Relaxed structures: BaCu3O4

Shear strain was applied to BaCu3O4 between [100] and [001]. The strain is the decrease of the right angle between them, in hundredths of a radian. Only the atoms relaxed in the strained cells.

BaCu3O4 (Cmmm), +1.2% shear strain between [100] and [001], relaxed in LDA (VASP):
{"group": "C2/m", "cell": {"a": 5.424, "b": 10.855, "c": 3.911, "beta": 90.69}, "sites": [["Ba", "2c", 0, 0, 0.5], ["Cu", "2b", 0, 0.5, 0], ["Cu", "4g", 0, 0.2465, 0], ["O", "8j", 0.2434, 0.3708, 0.9983]]}

BaCu3O4 (Cmmm), +2.4% shear strain between [100] and [001], relaxed in LDA (VASP):
{"group": "C2/m", "cell": {"a": 5.424, "b": 10.855, "c": 3.911, "beta": 91.38}, "sites": [["Ba", "2c", 0, 0, 0.5], ["Cu", "2b", 0, 0.5, 0], ["Cu", "4g", 0, 0.2465, 0], ["O", "8j", 0.2433, 0.3708, 0.9965]]}

BaCu3O4 (Cmmm), +3.6% shear strain between [100] and [001], relaxed in LDA (VASP) (doubtful):
{"group": "C2/m", "cell": {"a": 5.425, "b": 10.855, "c": 3.912, "beta": 92.06}, "sites": [["Ba", "2c", 0, 0, 0.5], ["Cu", "2b", 0, 0.5, 0], ["Cu", "4g", 0, 0.2465, 0], ["O", "8j", 0.2432, 0.3708, 0.9955]]}
